Relaxed structures from a DFT study of La on Ti's site in TiO2 (P42/mnm)

They can include metastable forms and reference structures, such as a clean host or a free molecule. Learned potentials proposed many of the starting structures, and made any amorphous part.

A periodic cell (LaO52Ti25, charge -1), relaxed in r2SCAN:
78
Lattice="9.1927 0 -2.9531 0 4.5963 -8.8593 4.5963 9.1927 0" pbc="T T T"
Ti 6.962 6.821 -10.336
O 10.099 8.295 -10.315
O 8.281 10.061 -10.317
Ti 11.393 11.449 -10.329
O 10.022 12.864 -10.279
O 8.268 5.533 -10.114
Ti 4.584 4.679 -8.856
O 1.535 6.186 -8.853
O 3.268 7.884 -8.857
Ti 4.627 9.231 -8.904
O 5.925 10.767 -8.862
O 12.335 12.408 -8.864
O 7.658 12.498 -8.855
La 4.857 13.502 -8.861
O 5.944 6.03 -8.839
O 10.609 6.036 -8.847
O 7.794 7.804 -8.84
Ti 9.228 9.118 -8.825
O 10.553 10.567 -8.833
Ti 9.193 4.612 -8.735
O 12.893 10.14 -7.472
O 5.463 3.702 -7.418
Ti 6.892 6.936 -7.371
Ti 2.349 6.956 -7.357
O 10.095 8.286 -7.364
O 5.527 8.352 -7.423
O 3.699 10.15 -7.399
O 8.288 10.075 -7.395
Ti 11.477 11.541 -7.41
O 3.691 5.514 -7.347
O 8.272 5.519 -7.305
Ti 6.987 11.464 -7.324
O 1.036 3.577 -6.911
Ti 4.599 9.259 -5.973
O 3.307 3.149 -5.86
O 7.754 3.222 -5.931
Ti 4.609 4.554 -5.896
Ti 9.147 4.589 -5.858
O 6.003 5.996 -5.922
O 10.572 5.981 -5.933
O 3.222 7.834 -5.887
O 7.793 7.804 -5.913
Ti 9.215 9.208 -5.872
O 6.076 10.524 -5.855
O 10.55 10.606 -5.932
O 12.866 10.13 -4.658
Ti 11.449 6.829 -4.454
Ti 6.854 6.913 -4.463
O 5.499 8.274 -4.54
O 10.077 8.28 -4.465
Ti 6.933 2.205 -4.448
Ti 2.283 2.291 -4.383
O 5.528 3.698 -4.434
O 10.094 3.699 -4.423
O 3.725 5.502 -4.437
O 8.279 5.469 -4.405
Ti 2.333 6.863 -4.428
O 8.318 10.086 -4.395
O 0.909 3.685 -4.32
Ti 4.574 9.192 -3.083
O 7.82 3.129 -2.954
O 3.251 3.224 -2.962
Ti 4.681 4.576 -2.974
O 6.063 5.927 -3
O 10.535 5.917 -2.952
O 7.898 7.734 -3.008
O 12.122 7.73 -2.952
O 3.17 7.794 -2.959
O 6.05 1.345 -2.946
O 1.431 1.427 -2.945
Ti 9.162 4.573 -2.945
Ti 9.185 9.154 -2.949
O 5.646 8.174 -1.954
O 3.704 0.923 -1.504
Ti 2.349 2.389 -1.473
O 5.54 3.743 -1.463
O 3.717 5.535 -1.508
Ti 6.974 6.856 -1.517

A periodic cell (LaO52Ti25, charge +1), relaxed in r2SCAN:
78
Lattice="9.1927 0 -2.9531 0 4.5963 -8.8593 4.5963 9.1927 0" pbc="T T T"
O 10.074 8.162 -10.32
O 8.267 10.024 -10.328
Ti 11.438 11.376 -10.277
O 10.129 12.86 -10.321
Ti 6.811 6.998 -10.245
O 8.199 5.705 -9.8
Ti 4.625 4.661 -8.894
O 3.112 7.663 -8.867
Ti 4.579 9.224 -8.862
O 5.921 10.669 -8.891
O 7.825 12.383 -8.873
O 12.375 12.361 -8.895
O 10.678 6.019 -8.808
O 5.915 6.052 -8.784
O 7.699 7.902 -8.787
Ti 9.164 9.151 -8.78
O 10.549 10.545 -8.823
Ti 9.292 4.676 -8.727
O 12.897 10.128 -7.49
O 5.493 3.748 -7.422
O 3.647 5.49 -7.391
O 5.471 8.287 -7.419
O 3.638 9.983 -7.38
O 8.277 10.074 -7.386
Ti 6.825 11.644 -7.404
Ti 11.498 11.557 -7.431
O 8.303 5.531 -7.253
Ti 6.923 6.864 -7.321
O 10.092 8.274 -7.35
O 0.937 3.74 -7.201
Ti 11.483 6.92 -7.226
Ti 2.465 7.029 -7.171
O 7.691 3.297 -5.957
Ti 4.746 9.239 -5.957
O 10.488 10.667 -5.957
O 3.256 3.199 -5.938
Ti 4.576 4.596 -5.944
O 10.576 5.948 -5.902
O 5.977 6.01 -5.882
O 7.785 7.801 -5.865
Ti 9.155 9.28 -5.906
O 6.041 10.597 -5.946
Ti 9.123 4.53 -5.84
O 3.255 7.823 -5.803
O 12.782 10.314 -4.894
Ti 6.744 2.338 -4.486
O 5.528 8.303 -4.479
O 10.15 8.278 -4.466
Ti 2.32 2.323 -4.442
O 10.069 3.564 -4.398
O 5.487 3.754 -4.401
O 8.248 5.42 -4.365
O 3.689 5.503 -4.433
Ti 11.35 6.779 -4.35
Ti 6.912 6.903 -4.421
O 8.352 10.096 -4.402
O 0.905 3.683 -4.343
O 1.445 1.409 -3.103
Ti 4.54 9.273 -3.105
O 6.19 1.28 -2.961
O 3.229 3.191 -2.998
Ti 4.576 4.729 -2.965
O 7.877 7.744 -2.964
Ti 9.251 9.12 -2.966
La 8.681 0.26 -2.898
O 7.819 3.066 -2.921
Ti 9.195 4.442 -2.937
O 10.473 5.902 -2.921
O 5.915 6.118 -2.88
O 12.339 7.455 -2.94
O 3.28 7.753 -2.878
O 3.911 0.982 -1.588
Ti 2.41 2.28 -1.592
O 5.468 3.722 -1.485
O 3.6 5.385 -1.474
Ti 7.042 6.825 -1.453
O 5.798 8.673 -1.511
O 1.643 0.653 -0.75

A periodic cell (LaO52Ti25, charge +1), relaxed in r2SCAN:
78
Lattice="9.1927 0 -2.9531 0 4.5963 -8.8593 4.5963 9.1927 0" pbc="T T T"
Ti 6.512 6.916 -10.356
Ti 11.434 11.404 -10.411
O 10.121 8.262 -10.332
O 8.229 9.994 -10.296
O 10.078 12.838 -10.32
O 8.309 6.248 -9.672
O 7.942 7.481 -8.973
Ti 4.561 4.553 -8.865
O 1.64 6.024 -8.858
O 3.273 7.839 -8.855
Ti 9.283 9.285 -8.861
O 7.753 12.408 -8.855
O 12.382 12.493 -8.919
O 5.906 6.01 -8.828
Ti 4.549 9.248 -8.814
O 10.593 10.586 -8.841
O 5.936 10.665 -8.837
Ti 9.33 4.564 -8.585
O 12.923 10.135 -7.477
Ti 11.615 11.553 -7.463
O 5.496 3.7 -7.425
O 3.733 5.483 -7.352
Ti 2.384 6.888 -7.354
O 5.577 8.316 -7.433
O 10.096 8.275 -7.387
O 8.232 9.979 -7.449
O 3.698 10.089 -7.35
O 8.294 5.474 -7.268
Ti 6.831 6.796 -7.254
Ti 6.793 11.579 -7.346
O 0.918 3.691 -7.165
Ti 9.18 9.217 -5.969
O 10.499 10.642 -5.997
O 3.252 3.146 -5.896
O 7.728 3.264 -5.94
Ti 4.581 4.495 -5.937
O 10.581 5.949 -5.929
O 1.486 5.971 -5.888
O 5.996 5.951 -5.871
O 3.247 7.806 -5.889
O 7.781 7.761 -5.902
Ti 4.677 9.196 -5.899
O 6.046 10.565 -5.874
Ti 9.211 4.617 -5.757
O 12.786 10.203 -4.831
Ti 6.793 2.337 -4.568
O 3.696 5.501 -4.471
O 5.529 8.273 -4.472
O 10.078 8.254 -4.48
Ti 2.38 2.202 -4.369
O 10.08 3.633 -4.389
O 5.476 3.694 -4.392
O 8.269 5.459 -4.364
Ti 11.393 6.841 -4.44
Ti 6.918 6.886 -4.383
Ti 2.34 6.961 -4.427
O 8.347 10.071 -4.408
O 0.924 3.645 -4.315
O 6.158 1.217 -2.966
O 7.786 3.05 -2.967
O 3.232 3.217 -2.967
Ti 4.5 4.716 -2.997
O 10.517 5.927 -2.952
O 5.97 6.013 -2.954
O 12.285 7.626 -2.97
O 3.207 7.754 -2.956
Ti 9.187 9.082 -2.955
Ti 4.617 9.16 -2.979
O 1.48 1.367 -2.943
O 7.815 7.758 -2.936
La 8.809 0.395 -2.796
Ti 9.075 4.458 -2.849
O 5.49 8.302 -1.563
O 3.807 0.94 -1.54
Ti 2.369 2.329 -1.459
O 5.495 3.799 -1.484
O 3.665 5.488 -1.48
Ti 6.759 6.954 -1.431

A periodic cell (LaO128Ti63, charge -1), relaxed in r2SCAN:
192
Lattice="-9.1927 -9.1927 0 9.1927 -9.1927 0 0 -9.1927 11.8124" pbc="T T T"
O -3.722 -10.096 1.443
O 0.904 -5.47 1.443
Ti -2.22 -16.165 1.483
Ti 2.322 -16.028 1.49
O -3.676 -14.71 1.484
O 0.913 -14.648 1.491
O -5.471 -12.915 1.455
O -0.914 -12.893 1.462
O 3.69 -12.882 1.481
Ti -6.814 -11.56 1.531
Ti -2.308 -11.487 1.466
Ti 2.302 -11.495 1.472
Ti 6.82 -11.516 1.488
O 0.897 -10.09 1.458
O 5.45 -10.11 1.493
O -5.518 -8.29 1.49
O -0.909 -8.283 1.454
O 3.699 -8.278 1.462
Ti -2.309 -6.878 1.473
Ti 2.293 -6.885 1.467
O -3.7 -5.497 1.487
O -0.902 -3.673 1.49
O -0.916 -17.467 1.701
O -8.151 -10.229 1.958
O -3.206 -12.39 2.942
O 1.391 -12.385 2.943
O -1.409 -10.587 2.929
O 3.189 -10.584 2.945
Ti -0.004 -9.186 2.917
O -3.202 -7.794 2.936
O 1.394 -7.784 2.928
O -1.399 -5.988 2.937
O 3.197 -5.987 2.943
Ti 0.01 -4.582 2.946
O -3.221 -16.977 2.978
O 1.402 -16.947 2.97
O -1.409 -15.164 2.979
O 3.207 -15.162 2.987
Ti -4.576 -13.809 2.952
Ti -0.016 -13.788 2.954
Ti 4.595 -13.789 2.955
O -7.723 -12.489 3.003
O 5.97 -12.402 2.989
O -5.893 -10.663 3.003
O 7.755 -10.595 2.967
Ti -4.602 -9.21 2.951
Ti 4.589 -9.169 2.959
Ti -0.003 -18.38 3.084
O 3.684 -17.496 4.42
Ti -2.306 -16.079 4.438
Ti 2.287 -16.091 4.437
O -3.695 -14.691 4.432
O 0.89 -14.683 4.431
O 5.496 -14.69 4.423
O -5.479 -12.906 4.439
O -0.901 -12.874 4.43
O 3.692 -12.886 4.429
O 8.304 -12.875 4.421
Ti -2.308 -11.49 4.42
Ti 2.3 -11.493 4.406
Ti 6.902 -11.474 4.433
O -3.677 -10.073 4.433
O 0.898 -10.093 4.378
O 5.489 -10.084 4.43
O -0.91 -8.283 4.376
O 3.68 -8.293 4.43
Ti -2.315 -6.884 4.408
Ti 2.293 -6.881 4.421
O 0.88 -5.515 4.433
O -0.913 -17.472 4.537
Ti -6.891 -11.502 4.466
O 0.918 -19.303 4.562
Ti -0.006 -9.189 5.829
O -1.405 -19.782 5.921
Ti 4.594 -18.38 5.899
O -3.215 -16.975 5.916
O 1.398 -16.98 5.922
O 5.978 -16.974 5.883
O -5.995 -15.186 5.888
O -1.412 -15.17 5.918
O 3.199 -15.186 5.914
O 7.781 -15.17 5.884
Ti -4.608 -13.783 5.902
Ti -0.01 -13.79 5.9
Ti 4.586 -13.775 5.901
O -7.781 -12.409 5.92
O -3.2 -12.392 5.889
O 1.41 -12.409 5.883
O 5.993 -12.392 5.913
O -5.976 -10.603 5.922
O -1.407 -10.591 5.88
O 3.214 -10.604 5.883
Ti 4.595 -9.19 5.903
O 1.395 -7.787 5.879
Ti -0.007 -4.601 5.896
Ti 0 -18.383 5.972
O 0.914 -10.11 7.241
Ti 2.293 -11.494 7.341
O -0.915 -8.28 7.267
O -0.899 -22.066 7.374
Ti -2.307 -20.683 7.377
Ti 2.304 -20.686 7.401
O -3.676 -19.265 7.369
O 0.9 -19.286 7.426
O -5.51 -17.495 7.381
O -0.909 -17.476 7.426
O 3.681 -17.485 7.373
Ti -6.912 -16.097 7.368
Ti -2.313 -16.079 7.388
Ti 2.301 -16.083 7.381
Ti 6.882 -16.076 7.36
O -8.303 -14.683 7.371
O -3.697 -14.691 7.38
O 0.879 -14.708 7.371
O 5.497 -14.69 7.37
O -5.501 -12.888 7.374
O -0.889 -12.876 7.382
O 3.712 -12.906 7.363
Ti -2.294 -11.48 7.363
O -3.702 -10.083 7.371
Ti -0.015 -9.19 8.72
Ti -0.02 -22.979 8.844
Ti 4.599 -18.374 8.848
O 5.971 -16.977 8.824
O -7.793 -16.947 8.832
O -5.987 -15.164 8.814
O 7.783 -15.164 8.823
Ti -4.601 -13.791 8.848
Ti 0.02 -13.786 8.845
Ti 4.612 -13.804 8.847
O 1.469 -12.49 8.8
O -3.226 -12.402 8.812
O 3.298 -10.662 8.798
O -1.439 -10.597 8.835
O -3.206 -21.582 8.858
O 1.392 -21.577 8.86
O -1.409 -19.78 8.872
O 3.191 -19.778 8.859
Ti -4.607 -18.403 8.851
Ti -0.009 -18.38 8.885
O -3.203 -16.987 8.864
O 1.394 -16.977 8.873
O -1.399 -15.182 8.864
O 3.197 -15.179 8.86
O 1.041 -10.229 9.844
O 8.276 -17.468 10.104
O 0.913 -23.841 10.312
O -0.915 -22.085 10.34
O 3.689 -22.076 10.322
Ti -2.307 -20.68 10.333
Ti 2.299 -20.69 10.335
O 0.897 -19.283 10.344
O 5.45 -19.302 10.311
O -5.518 -17.483 10.312
O -0.91 -17.476 10.349
O 3.7 -17.471 10.34
Ti 6.968 -16.164 10.315
Ti -2.31 -16.07 10.32
Ti 2.298 -16.082 10.333
Ti -6.875 -16.023 10.312
O -3.7 -14.689 10.315
O 5.517 -14.71 10.317
O -0.905 -12.867 10.312
O 3.721 -12.913 10.346
Ti 2.371 -11.562 10.278
Ti -2.363 -11.53 10.312
O -3.722 -19.289 10.359
O 0.905 -14.662 10.359
O 1.469 -25.963 11.808
O -1.351 -24.43 11.807
Ti -0.006 -22.978 11.806
Ti 4.587 -22.982 11.808
O -3.194 -21.596 11.806
O 1.395 -21.581 11.808
O 7.561 -19.855 11.806
O -1.406 -19.781 11.807
O 3.194 -19.781 11.808
O -6.128 -19.703 11.808
Ti -0.004 -18.381 11.807
Ti 4.592 -18.385 11.807
Ti -4.609 -18.349 11.805
O -3.223 -16.971 11.807
O 1.395 -16.979 11.807
O 6.046 -17.037 11.807
O -5.938 -15.153 11.807
O -1.413 -15.16 11.807
O 3.211 -15.192 11.807
Ti 4.68 -13.873 11.805
Ti -0.025 -13.77 11.803
O -3.234 -12.456 11.808
O 1.316 -12.252 11.807
La 0.278 -9.486 11.809

A periodic cell (LaO128Ti63, charge +1), relaxed in r2SCAN:
192
Lattice="-9.1927 -9.1927 0 9.1927 -9.1927 0 0 -9.1927 11.8124" pbc="T T T"
Ti -0.049 -13.865 0.001
O 1.403 -12.408 -0.001
O -1.377 -10.613 0.006
O -6.038 -10.533 0.008
Ti 0.001 -9.192 0.037
O -3.185 -7.793 0.006
O 1.414 -7.792 0
O -7.598 -7.731 0.002
O -1.382 -5.993 0.004
O 3.194 -5.959 -0.001
Ti -4.574 -4.613 0.013
O 1.354 -3.128 0.007
La -0.411 -17.96 0.149
Ti -2.665 -16.026 1.437
Ti 2.309 -11.506 1.434
O 3.741 -8.271 1.435
Ti 2.409 -16.078 1.484
O 0.944 -14.703 1.453
O -3.745 -14.594 1.453
O -0.928 -12.98 1.483
O 3.711 -12.878 1.485
O -5.538 -12.84 1.491
Ti 6.874 -11.555 1.46
Ti -2.292 -11.509 1.467
Ti -7.001 -11.367 1.5
O -3.68 -10.103 1.465
O 0.922 -10.101 1.471
O 5.499 -10.109 1.474
O -5.432 -8.279 1.492
O -0.892 -8.296 1.475
Ti -2.285 -6.882 1.484
Ti 2.308 -6.889 1.468
O -3.671 -5.487 1.49
O 0.921 -5.476 1.468
O -0.901 -3.712 1.493
O -8.294 -10.057 1.684
O -0.87 -16.722 2.133
O -1.231 -15.5 2.84
Ti 0.151 -13.749 2.933
O -3.221 -12.377 2.939
O 1.414 -12.397 2.94
O -1.369 -10.627 2.937
O 3.195 -10.593 2.939
O 7.797 -10.494 2.918
Ti 4.565 -9.237 2.949
O -3.178 -7.792 2.948
O 1.416 -7.792 2.933
O -1.377 -5.99 2.948
O 3.217 -5.984 2.948
O -3.279 -16.959 2.965
O 1.499 -17.007 2.989
O 3.241 -15.16 2.981
Ti 4.623 -13.751 2.965
Ti -4.661 -13.722 2.96
O -7.779 -12.386 2.984
O 6.017 -12.382 2.991
O -5.97 -10.588 2.987
Ti -4.571 -9.224 2.959
Ti 0.013 -9.202 2.956
Ti 0.031 -4.59 2.957
Ti 0.133 -18.408 3.218
O 3.737 -17.488 4.436
Ti 2.364 -16.075 4.448
O -3.637 -14.682 4.386
O 0.922 -14.708 4.42
O 5.513 -14.674 4.428
O -0.936 -13 4.357
O 3.702 -12.871 4.424
O 8.321 -12.852 4.42
Ti -6.835 -11.546 4.45
Ti -2.285 -11.521 4.414
Ti 6.96 -11.425 4.415
O -3.66 -10.099 4.432
O 0.925 -10.096 4.393
O 5.509 -10.075 4.422
O -0.895 -8.294 4.397
O 3.685 -8.314 4.431
Ti -2.286 -6.885 4.393
Ti 2.309 -6.9 4.426
O 0.911 -5.495 4.43
O -5.48 -12.898 4.457
Ti 2.327 -11.484 4.458
O 0.942 -19.293 4.555
O -0.905 -17.504 4.561
Ti -2.386 -16.181 4.554
Ti 0.016 -22.96 5.903
O -1.38 -19.77 5.931
O -3.215 -17.009 5.947
O 1.42 -16.983 5.923
O 5.99 -16.966 5.88
O -5.958 -15.195 5.882
O -1.409 -15.218 5.901
O 3.222 -15.178 5.925
O 7.794 -15.159 5.879
Ti -4.534 -13.841 5.931
Ti -0.009 -13.814 5.889
Ti 4.644 -13.77 5.898
O -7.766 -12.394 5.918
O -3.185 -12.408 5.888
O 1.382 -12.397 5.877
O 6.013 -12.364 5.889
O -5.959 -10.603 5.915
O -1.365 -10.631 5.868
O 3.201 -10.605 5.9
Ti -4.57 -9.188 5.903
Ti 0.013 -9.197 5.875
Ti 4.563 -9.232 5.91
O 1.411 -7.787 5.888
Ti 0.014 -18.34 6.058
Ti 6.918 -16.095 7.307
O 0.912 -10.095 7.305
O -0.915 -8.278 7.276
O -0.874 -22.058 7.372
Ti -2.288 -20.689 7.371
Ti 2.362 -20.672 7.381
O -3.694 -19.293 7.38
O 0.928 -19.293 7.437
O -5.481 -17.489 7.371
O -0.886 -17.474 7.45
O 3.691 -17.506 7.369
Ti -6.892 -16.085 7.375
Ti 2.316 -16.083 7.391
O -8.291 -14.691 7.374
O -3.67 -14.703 7.385
O 0.902 -14.701 7.368
O 5.49 -14.651 7.365
O -5.469 -12.9 7.363
O -0.896 -12.917 7.359
O 3.688 -12.869 7.367
Ti -2.278 -11.489 7.364
Ti 2.276 -11.512 7.406
O -3.662 -10.08 7.379
Ti -2.266 -16.062 7.466
Ti -4.597 -18.399 8.846
Ti 4.612 -18.368 8.847
O -7.743 -16.985 8.832
O 5.913 -16.909 8.796
O -5.967 -15.171 8.826
O 7.729 -15.086 8.793
Ti 0.024 -13.779 8.85
Ti 4.583 -13.761 8.824
O -3.199 -12.413 8.817
O -1.383 -10.631 8.83
O 3.181 -10.571 8.839
Ti 0.012 -9.192 8.801
Ti 0.021 -22.97 8.856
O -3.19 -21.584 8.859
O 1.415 -21.598 8.855
O -1.385 -19.784 8.872
O 3.214 -19.792 8.869
Ti 0.033 -18.412 8.942
O -3.179 -16.992 8.867
O 1.418 -16.986 8.88
O -1.379 -15.193 8.876
O 3.208 -15.177 8.86
Ti -4.599 -13.778 8.875
O 1.379 -12.375 8.851
O 8.176 -17.343 9.918
Ti 6.818 -15.947 10.2
O 0.87 -10.047 10.238
O 0.892 -23.913 10.316
O -0.896 -22.1 10.348
O 3.707 -22.085 10.327
Ti -2.287 -20.687 10.327
Ti 2.286 -20.74 10.319
O -3.693 -19.294 10.338
O 5.515 -19.292 10.306
O -5.449 -17.47 10.32
Ti -6.842 -16.079 10.321
Ti 2.313 -16.08 10.34
O -3.675 -14.691 10.326
O 0.921 -14.671 10.338
O -0.908 -12.924 10.314
O 3.653 -12.827 10.296
Ti -2.304 -11.53 10.304
O 0.922 -19.3 10.362
O -0.888 -17.491 10.358
O 3.731 -17.474 10.354
Ti -2.302 -16.093 10.372
O 5.442 -14.645 10.355
Ti 2.186 -11.346 10.355
O -1.392 -24.48 11.786
O -3.217 -21.569 11.802
O 3.214 -19.805 11.801
Ti 4.573 -18.454 11.794
Ti -4.58 -18.395 11.802
O 6.14 -17.109 11.797
O -5.936 -15.147 11.805
Ti 0.014 -13.778 11.805
Ti 4.445 -13.62 11.764
O -3.231 -12.42 11.804
O -1.461 -10.756 11.797

A periodic cell (LaO52Ti25, charge +1), relaxed in HSE06:
78
Lattice="9.1927 0 -2.9531 0 4.5963 -8.8593 4.5963 9.1927 0" pbc="T T T"
Ti 6.51 6.921 -10.36
Ti 11.424 11.399 -10.436
O 10.121 8.27 -10.327
O 8.253 9.982 -10.294
O 10.071 12.843 -10.322
O 8.289 6.241 -9.683
O 7.945 7.435 -8.991
Ti 4.563 4.56 -8.865
O 1.622 6.063 -8.855
O 3.279 7.836 -8.855
Ti 9.295 9.304 -8.856
O 7.744 12.408 -8.857
O 12.381 12.476 -8.896
O 5.897 6.016 -8.835
Ti 4.552 9.244 -8.81
O 10.597 10.591 -8.842
O 5.941 10.675 -8.842
Ti 9.346 4.559 -8.562
O 12.928 10.13 -7.484
Ti 11.63 11.559 -7.471
O 5.484 3.707 -7.422
O 3.722 5.474 -7.354
Ti 2.395 6.894 -7.361
O 5.567 8.32 -7.432
O 10.102 8.278 -7.383
O 8.259 9.972 -7.436
O 3.706 10.082 -7.364
O 8.305 5.462 -7.26
Ti 6.777 11.599 -7.346
O 0.918 3.693 -7.152
Ti 6.823 6.788 -7.246
Ti 9.193 9.206 -5.975
O 10.507 10.636 -5.982
O 3.245 3.149 -5.897
O 7.727 3.246 -5.941
Ti 4.565 4.479 -5.946
O 1.488 5.978 -5.882
O 5.998 5.96 -5.881
O 10.582 5.958 -5.915
O 7.773 7.745 -5.905
O 3.243 7.8 -5.888
Ti 4.688 9.205 -5.898
O 6.052 10.573 -5.876
Ti 9.207 4.637 -5.734
O 12.788 10.191 -4.833
Ti 6.784 2.343 -4.584
O 3.709 5.492 -4.455
O 5.521 8.28 -4.479
O 10.079 8.256 -4.467
Ti 2.394 2.178 -4.36
O 10.082 3.643 -4.393
O 5.474 3.698 -4.409
O 8.271 5.453 -4.36
Ti 11.397 6.846 -4.447
Ti 6.916 6.895 -4.378
Ti 2.34 6.96 -4.444
O 8.346 10.06 -4.413
O 0.926 3.664 -4.312
O 6.148 1.239 -2.962
O 7.79 3.049 -2.977
O 3.239 3.204 -2.965
Ti 4.509 4.717 -2.996
O 5.981 6.017 -2.955
O 12.273 7.634 -2.964
O 3.197 7.748 -2.962
Ti 4.6 9.163 -2.981
O 1.482 1.383 -2.948
O 10.526 5.93 -2.95
O 7.81 7.756 -2.946
Ti 9.183 9.074 -2.949
La 8.816 0.402 -2.783
Ti 9.074 4.44 -2.836
O 5.485 8.307 -1.582
O 3.783 0.91 -1.536
Ti 2.363 2.337 -1.462
O 5.497 3.79 -1.479
O 3.677 5.484 -1.487
Ti 6.743 6.972 -1.429

A periodic cell (LaO52Ti25, charge -1), relaxed in HSE06:
78
Lattice="9.1927 0 -2.9531 0 4.5963 -8.8593 4.5963 9.1927 0" pbc="T T T"
Ti 6.971 6.81 -10.335
O 10.092 8.3 -10.308
O 8.28 10.059 -10.322
Ti 11.391 11.446 -10.338
O 10.025 12.872 -10.284
O 8.266 5.53 -10.096
Ti 4.591 4.681 -8.856
O 1.554 6.193 -8.854
O 3.269 7.885 -8.857
Ti 4.63 9.231 -8.912
O 5.931 10.77 -8.863
O 12.328 12.391 -8.858
O 7.66 12.487 -8.858
La 4.839 13.531 -8.855
O 5.951 6.035 -8.838
O 10.62 6.041 -8.845
O 7.782 7.802 -8.837
Ti 9.228 9.12 -8.822
O 10.556 10.577 -8.836
Ti 9.204 4.611 -8.734
O 12.901 10.127 -7.474
O 5.46 3.71 -7.412
O 3.701 5.51 -7.353
Ti 6.894 6.941 -7.37
Ti 2.355 6.957 -7.355
O 10.086 8.295 -7.37
O 5.521 8.359 -7.423
O 3.702 10.136 -7.397
O 8.291 10.078 -7.391
Ti 11.482 11.545 -7.414
O 8.283 5.508 -7.303
Ti 6.991 11.465 -7.324
O 1.026 3.589 -6.915
Ti 4.602 9.261 -5.975
O 3.296 3.148 -5.864
O 7.746 3.213 -5.93
Ti 4.602 4.553 -5.895
Ti 9.141 4.589 -5.857
O 6.01 6.006 -5.921
O 10.577 5.988 -5.929
O 3.218 7.826 -5.891
O 7.788 7.794 -5.913
Ti 9.224 9.21 -5.871
O 6.079 10.539 -5.858
O 10.554 10.61 -5.927
O 12.866 10.126 -4.675
Ti 6.847 6.916 -4.467
O 5.497 8.282 -4.541
O 10.074 8.289 -4.463
Ti 6.941 2.194 -4.449
Ti 2.275 2.289 -4.375
O 5.515 3.709 -4.434
O 10.092 3.705 -4.422
O 3.725 5.499 -4.438
O 8.285 5.456 -4.403
Ti 11.45 6.819 -4.449
Ti 2.338 6.86 -4.427
O 8.326 10.076 -4.397
O 0.901 3.689 -4.317
Ti 4.572 9.18 -3.086
O 7.82 3.116 -2.952
O 3.244 3.218 -2.964
Ti 4.683 4.577 -2.977
O 6.062 5.942 -3.002
O 10.528 5.918 -2.951
O 7.886 7.733 -3.004
O 12.135 7.7 -2.952
O 3.162 7.783 -2.963
Ti 9.177 9.154 -2.951
O 6.057 1.348 -2.945
O 1.444 1.435 -2.947
Ti 9.157 4.57 -2.946
O 5.63 8.187 -1.945
O 3.717 0.918 -1.502
Ti 2.354 2.396 -1.468
O 5.529 3.753 -1.471
O 3.714 5.528 -1.507
Ti 6.971 6.857 -1.518

A periodic cell (LaO52Ti25, net moment 1 μB), relaxed in HSE06:
78
Lattice="9.1927 0 -2.9531 0 4.5963 -8.8593 4.5963 9.1927 0" pbc="T T T"
Ti 11.438 11.369 -10.401
Ti 6.824 6.961 -10.258
O 10.081 8.253 -10.312
O 8.273 10.032 -10.341
O 10.095 12.857 -10.307
O 8.171 5.594 -9.854
Ti 4.664 4.594 -8.855
O 1.666 6.075 -8.862
O 3.279 7.864 -8.86
Ti 4.642 9.21 -8.867
O 10.544 10.551 -8.858
O 5.977 10.676 -8.861
O 7.758 12.435 -8.862
O 5.92 6.043 -8.794
O 10.641 6.023 -8.833
O 7.737 7.829 -8.795
Ti 9.055 9.199 -8.848
O 12.352 12.323 -8.843
Ti 9.135 4.518 -8.745
Ti 11.466 6.965 -7.454
O 12.886 10.079 -7.508
Ti 11.466 11.368 -7.488
O 5.517 3.709 -7.384
O 3.731 5.488 -7.354
Ti 2.342 6.938 -7.368
O 5.522 8.33 -7.411
O 10.077 8.293 -7.37
O 3.709 10.083 -7.395
O 8.272 10.07 -7.378
Ti 6.833 11.622 -7.365
Ti 6.939 6.817 -7.311
O 0.911 3.688 -7.174
O 8.272 5.437 -7.231
Ti 4.686 9.21 -5.98
O 3.239 3.19 -5.894
O 7.784 3.181 -5.897
Ti 4.547 4.577 -5.948
O 5.999 6.005 -5.881
O 10.613 5.978 -5.919
O 3.235 7.803 -5.894
O 7.798 7.766 -5.888
Ti 9.164 9.209 -5.931
O 6.048 10.591 -5.887
O 10.483 10.625 -5.942
Ti 9.359 4.596 -5.842
O 8.229 1.234 -4.967
Ti 11.473 6.894 -4.468
O 5.523 8.303 -4.5
O 10.102 8.273 -4.45
Ti 2.329 2.24 -4.387
Ti 6.699 2.301 -4.445
O 5.514 3.726 -4.428
O 10.118 3.654 -4.4
O 8.284 5.419 -4.399
O 3.716 5.509 -4.432
Ti 6.959 6.781 -4.421
O 8.346 10.076 -4.395
O 0.918 3.665 -4.336
Ti 4.641 9.156 -3.121
La 8.905 0.349 -2.993
O 1.504 1.392 -2.959
O 3.258 3.218 -2.976
Ti 4.549 4.697 -2.983
O 10.535 5.915 -2.96
O 6.015 5.998 -2.966
O 12.274 7.617 -2.954
O 7.847 7.753 -2.968
Ti 9.183 9.086 -2.955
O 6.158 1.275 -2.947
O 7.847 3.03 -2.915
Ti 9.174 4.51 -2.9
O 3.195 7.812 -2.933
O 5.53 8.286 -1.698
O 3.794 0.913 -1.517
Ti 2.458 2.32 -1.47
O 5.518 3.725 -1.484
O 3.713 5.498 -1.503
Ti 6.81 6.989 -1.46
